Relaxed structures: InGa3N4

In InGa3N4, every Ga atom was replaced by B, Al or Sc. Each began in the structure of InGa3N4, and the atoms and the lattice relaxed within its symmetry.

InB3N4 (P3m1), unstable to distortion according to a learned potential, relaxed in PBEsol (VASP):
{"group": "P3m1", "cell": {"a": 2.753, "c": 9.6}, "sites": [["B", "1a", 0, 0, 0.5065], ["B", "1c", "2/3", "1/3", 0.288], ["B", "1c", "2/3", "1/3", 0.7236], ["In", "1a", 0, 0, 0.009], ["N", "1a", 0, 0, 0.2366], ["N", "1a", 0, 0, 0.6667], ["N", "1c", "2/3", "1/3", 0.45], ["N", "1c", "2/3", "1/3", 0.8778]]}

InSc3N4 (P-6m2), relaxed in PBEsol (VASP):
{"group": "P-6m2", "cell": {"a": 3.708, "c": 9.106}, "sites": [["In", "1b", 0, 0, 0.5], ["N", "1e", "2/3", "1/3", 0], ["N", "1f", "2/3", "1/3", 0.5], ["N", "2g", 0, 0, 0.2394], ["Sc", "1a", 0, 0, 0], ["Sc", "2i", "2/3", "1/3", 0.246]]}

InSc3N4 (P-6m2), relaxed in r2SCAN (VASP):
{"group": "P-6m2", "cell": {"a": 3.732, "c": 9.164}, "sites": [["In", "1b", 0, 0, 0.5], ["N", "1e", "2/3", "1/3", 0], ["N", "1f", "2/3", "1/3", 0.5], ["N", "2g", 0, 0, 0.2406], ["Sc", "1a", 0, 0, 0], ["Sc", "2i", "2/3", "1/3", 0.2464]]}

InAl3N4 (P3m1), held on the lattice of InGa3N4, relaxed in PBEsol (VASP):
{"group": "P3m1", "cell": {"a": 3.264, "c": 10.712}, "sites": [["Al", "1a", 0, 0, 0.5013], ["Al", "1c", "2/3", "1/3", 0.2653], ["Al", "1c", "2/3", "1/3", 0.7369], ["In", "1a", 0, 0, 0.0017], ["N", "1a", 0, 0, 0.211], ["N", "1a", 0, 0, 0.6813], ["N", "1c", "2/3", "1/3", 0.4455], ["N", "1c", "2/3", "1/3", 0.9152]]}

InAl3N4 (P3m1), held on the lattice of InGa3N4, relaxed in r2SCAN (VASP):
{"group": "P3m1", "cell": {"a": 3.273, "c": 10.733}, "sites": [["Al", "1a", 0, 0, 0.5016], ["Al", "1c", "2/3", "1/3", 0.266], ["Al", "1c", "2/3", "1/3", 0.7368], ["In", "1a", 0, 0, 0.001], ["N", "1a", 0, 0, 0.2116], ["N", "1a", 0, 0, 0.681], ["N", "1c", "2/3", "1/3", 0.4456], ["N", "1c", "2/3", "1/3", 0.9145]]}
